Relaxed structures: V2InC

In V2InC, every V atom was replaced by Cr, Mo or W. Each began in the structure of V2InC, and the atoms and the lattice relaxed within its symmetry.

V2InC (P63/mmc), relaxed in PBEsol (Quantum ESPRESSO):
{"group": "P6_3/mmc", "cell": {"a": 2.985, "c": 13.425}, "sites": [["C", "2a", 0, 0, 0], ["In", "2c", "1/3", "2/3", 0.25], ["V", "4f", "1/3", "2/3", 0.578]]}

V2InC (P63/mmc), relaxed in MS-PBEl (VASP):
{"group": "P6_3/mmc", "cell": {"a": 3.014, "c": 13.509}, "sites": [["C", "2a", 0, 0, 0], ["In", "2c", "1/3", "2/3", 0.25], ["V", "4f", "1/3", "2/3", 0.5783]]}

Cr2InC (P63/mmc), spin-polarized, relaxed in r2SCAN (VASP) (doubtful):
{"group": "P6_3/mmc", "cell": {"a": 3.042, "c": 13.019}, "sites": [["C", "2a", 0, 0, 0], ["Cr", "4f", "1/3", "2/3", 0.5733], ["In", "2c", "1/3", "2/3", 0.25]]}

Mo2InC (P63/mmc), relaxed in PBEsol (Quantum ESPRESSO):
{"group": "P6_3/mmc", "cell": {"a": 3.089, "c": 13.855}, "sites": [["C", "2a", 0, 0, 0], ["In", "2c", "1/3", "2/3", 0.25], ["Mo", "4f", "1/3", "2/3", 0.5807]]}

Mo2InC (P63/mmc), relaxed in r2SCAN (VASP):
{"group": "P6_3/mmc", "cell": {"a": 3.117, "c": 13.952}, "sites": [["C", "2a", 0, 0, 0], ["In", "2c", "1/3", "2/3", 0.25], ["Mo", "4f", "1/3", "2/3", 0.5804]]}

W2InC (P63/mmc), relaxed in MS-PBEl (VASP):
{"group": "P6_3/mmc", "cell": {"a": 3.105, "c": 13.959}, "sites": [["C", "2a", 0, 0, 0], ["In", "2c", "1/3", "2/3", 0.25], ["W", "4f", "1/3", "2/3", 0.581]]}

W2InC (P63/mmc), relaxed in r2SCAN (VASP):
{"group": "P6_3/mmc", "cell": {"a": 3.115, "c": 13.973}, "sites": [["C", "2a", 0, 0, 0], ["In", "2c", "1/3", "2/3", 0.25], ["W", "4f", "1/3", "2/3", 0.5809]]}

Cr2InC (P63/mmc), held on the lattice of V2InC, spin-polarized, relaxed in PBEsol (Quantum ESPRESSO):
{"group": "P6_3/mmc", "cell": {"a": 2.985, "c": 13.426}, "sites": [["C", "2a", 0, 0, 0], ["Cr", "4f", "1/3", "2/3", 0.5731], ["In", "2c", "1/3", "2/3", 0.25]]}

Cr2InC (P63/mmc), held on the lattice of V2InC, spin-polarized, relaxed in r2SCAN (VASP) (doubtful):
{"group": "P6_3/mmc", "cell": {"a": 3.009, "c": 13.536}, "sites": [["C", "2a", 0, 0, 0], ["Cr", "4f", "1/3", "2/3", 0.5785], ["In", "2c", "1/3", "2/3", 0.25]]}
